Relaxed structures: Cd2OSe

In Cd2OSe at 1 GPa, every Cd atom was replaced by Mn or Zn. Each began in the structure of Cd2OSe, and the atoms and the lattice relaxed at 1 GPa within its symmetry.

Cd2OSe (P3m1), at 1 GPa, relaxed in N12 (VASP):
{"group": "P3m1", "cell": {"a": 3.9, "c": 6.532}, "sites": [["Cd", "1a", 0, 0, 0.0139], ["Cd", "1b", "1/3", "2/3", 0.4273], ["O", "1a", 0, 0, 0.3461], ["Se", "1b", "1/3", "2/3", 0.829]]}

Cd2OSe (P3m1), at 1 GPa, relaxed in LDA (Quantum ESPRESSO):
{"group": "P3m1", "cell": {"a": 3.825, "c": 6.475}, "sites": [["Cd", "1a", 0, 0, 0.0175], ["Cd", "1b", "1/3", "2/3", 0.4252], ["O", "1a", 0, 0, 0.348], ["Se", "1b", "1/3", "2/3", 0.8255]]}

Cd2OSe (P3m1), at 1 GPa, relaxed in r2SCAN+D3(BJ) (VASP):
{"group": "P3m1", "cell": {"a": 3.895, "c": 6.536}, "sites": [["Cd", "1a", 0, 0, 0.0156], ["Cd", "1b", "1/3", "2/3", 0.4255], ["O", "1a", 0, 0, 0.348], ["Se", "1b", "1/3", "2/3", 0.8272]]}

Mn2OSe (P3m1), at 1 GPa, spin-polarized, relaxed in r2SCAN (our DFT code):
{"group": "P3m1", "cell": {"a": 3.696, "c": 6.3}, "sites": [["Mn", "1a", 0, 0, 0.0248], ["Mn", "1b", "1/3", "2/3", 0.4215], ["O", "1a", 0, 0, 0.3425], ["Se", "1b", "1/3", "2/3", 0.8275]]}

Mn2OSe (P3m1), at 1 GPa, spin-polarized, relaxed in PBEsol (our DFT code):
{"group": "P3m1", "cell": {"a": 3.282, "c": 5.586}, "sites": [["Mn", "1a", 0, 0, 0.0542], ["Mn", "1b", "1/3", "2/3", 0.3678], ["O", "1a", 0, 0, 0.3795], ["Se", "1b", "1/3", "2/3", 0.8148]]}

Mn2OSe (P3m1), at 1 GPa, spin-polarized, relaxed in N12 (VASP):
{"group": "P3m1", "cell": {"a": 3.254, "c": 5.602}, "sites": [["Mn", "1a", 0, 0, 0.0521], ["Mn", "1b", "1/3", "2/3", 0.3726], ["O", "1a", 0, 0, 0.3777], ["Se", "1b", "1/3", "2/3", 0.8139]]}

Mn2OSe (P3m1), at 1 GPa, spin-polarized, relaxed in LDA (Quantum ESPRESSO):
{"group": "P3m1", "cell": {"a": 3.225, "c": 5.504}, "sites": [["Mn", "1a", 0, 0, 0.0539], ["Mn", "1b", "1/3", "2/3", 0.3715], ["O", "1a", 0, 0, 0.3806], ["Se", "1b", "1/3", "2/3", 0.8103]]}

Mn2OSe (P3m1), at 1 GPa, spin-polarized, relaxed in HSE06 (our DFT code):
{"group": "P3m1", "cell": {"a": 3.73, "c": 6.297}, "sites": [["Mn", "1a", 0, 0, 0.0231], ["Mn", "1b", "1/3", "2/3", 0.4219], ["O", "1a", 0, 0, 0.3421], ["Se", "1b", "1/3", "2/3", 0.8292]]}

Zn2OSe (P3m1), at 1 GPa, relaxed in r2SCAN (our DFT code):
{"group": "P3m1", "cell": {"a": 3.611, "c": 5.92}, "sites": [["O", "1a", 0, 0, 0.3444], ["Se", "1b", "1/3", "2/3", 0.8332], ["Zn", "1a", 0, 0, 0.0163], ["Zn", "1b", "1/3", "2/3", 0.4224]]}

Zn2OSe (P3m1), at 1 GPa, relaxed in PBEsol (our DFT code):
{"group": "P3m1", "cell": {"a": 3.588, "c": 5.921}, "sites": [["O", "1a", 0, 0, 0.3452], ["Se", "1b", "1/3", "2/3", 0.8318], ["Zn", "1a", 0, 0, 0.0176], ["Zn", "1b", "1/3", "2/3", 0.4217]]}

Zn2OSe (P3m1), at 1 GPa, relaxed in N12 (VASP):
{"group": "P3m1", "cell": {"a": 3.597, "c": 5.929}, "sites": [["O", "1a", 0, 0, 0.3437], ["Se", "1b", "1/3", "2/3", 0.8326], ["Zn", "1a", 0, 0, 0.0161], ["Zn", "1b", "1/3", "2/3", 0.4239]]}

Zn2OSe (P3m1), at 1 GPa, relaxed in LDA (Quantum ESPRESSO):
{"group": "P3m1", "cell": {"a": 3.539, "c": 5.862}, "sites": [["O", "1a", 0, 0, 0.3459], ["Se", "1b", "1/3", "2/3", 0.8307], ["Zn", "1a", 0, 0, 0.0181], ["Zn", "1b", "1/3", "2/3", 0.4217]]}

Zn2OSe (P3m1), at 1 GPa, relaxed in r2SCAN+D3(BJ) (VASP):
{"group": "P3m1", "cell": {"a": 3.596, "c": 5.91}, "sites": [["O", "1a", 0, 0, 0.3448], ["Se", "1b", "1/3", "2/3", 0.8325], ["Zn", "1a", 0, 0, 0.0158], ["Zn", "1b", "1/3", "2/3", 0.4232]]}

Zn2OSe (P3m1), at 1 GPa, relaxed in r2SCANh (VASP):
{"group": "P3m1", "cell": {"a": 3.608, "c": 5.926}, "sites": [["O", "1a", 0, 0, 0.3443], ["Se", "1b", "1/3", "2/3", 0.8333], ["Zn", "1a", 0, 0, 0.0161], ["Zn", "1b", "1/3", "2/3", 0.4227]]}

Zn2OSe (P3m1), at 1 GPa, relaxed in HSE06 (our DFT code):
{"group": "P3m1", "cell": {"a": 3.628, "c": 5.952}, "sites": [["O", "1a", 0, 0, 0.3432], ["Se", "1b", "1/3", "2/3", 0.8335], ["Zn", "1a", 0, 0, 0.0161], ["Zn", "1b", "1/3", "2/3", 0.4235]]}
